Relaxed structures: TiSi2

Films of TiSi2 with (001) faces were cut to different thicknesses. Each has the bulk's composition, and bare surfaces. The in-plane lattice was held at the bulk's, and all atoms relaxed.

The (001) surface of TiSi2 (Fddd), 6.4 Å film, relaxed in PBEsol (VASP):
9
Lattice="4.7335 0.0001 0 -2.3384 4.1156 0 0 0 17.2473" pbc="T T F"
Ti 0 0 6.473
Si 2.327 1.372 6.48
Si 0.069 2.744 6.48
Si 1.223 0.666 8.624
Ti -1.169 2.058 8.624
Si 1.172 3.45 8.624
Si 3.579 0.643 10.767
Ti 1.198 2.058 10.774
Si -1.184 3.473 10.767

The (001) surface of TiSi2 (Fddd), 8.5 Å film, relaxed in PBEsol (VASP):
12
Lattice="4.7335 0.0001 0 -2.3384 4.1156 0 0 0 19.3709" pbc="T T F"
Ti 0 0 6.491
Si 2.292 1.349 6.493
Si 0.103 2.766 6.493
Si 1.222 0.679 8.621
Ti -1.169 2.058 8.585
Si 1.174 3.437 8.621
Si 3.588 0.679 10.75
Si -1.193 3.437 10.75
Ti 1.198 2.058 10.786
Ti 2.367 0 12.88
Si -0.074 1.349 12.878
Si 2.47 2.766 12.878

The (001) surface of TiSi2 (Fddd), 10.6 Å film, relaxed in PBEsol (VASP):
15
Lattice="4.7335 0.0001 0 -2.3384 4.1156 0 0 0 21.4946" pbc="T T F"
Ti 0 0 6.49
Si 2.297 1.349 6.497
Si 0.098 2.767 6.497
Si 1.205 0.673 8.624
Ti -1.169 2.058 8.599
Si 1.19 3.443 8.624
Si 3.582 0.67 10.747
Ti 1.198 2.058 10.747
Si -1.187 3.446 10.747
Ti 2.367 0 12.895
Si -0.01 1.38 12.871
Si 2.405 2.735 12.871
Ti 0 0 15.004
Si 2.357 1.452 14.998
Si 0.038 2.664 14.998

The (001) surface of TiSi2 (Fddd), 12.7 Å film, relaxed in PBEsol (VASP):
18
Lattice="4.7335 0.0001 0 -2.3384 4.1156 0 0 0 23.6182" pbc="T T F"
Ti 0 0 6.484
Si 2.303 1.357 6.502
Si 0.093 2.759 6.502
Si 1.207 0.669 8.626
Ti -1.169 2.058 8.608
Si 1.188 3.447 8.626
Si 3.581 0.681 10.754
Ti 1.198 2.058 10.752
Si -1.185 3.435 10.754
Ti 2.367 0 12.867
Si -0.016 1.377 12.864
Si 2.411 2.738 12.864
Ti 0 0 15.01
Si 2.357 1.389 14.992
Si 0.038 2.726 14.992
Si 1.262 0.701 17.116
Ti -1.169 2.058 17.134
Si 1.133 3.415 17.116
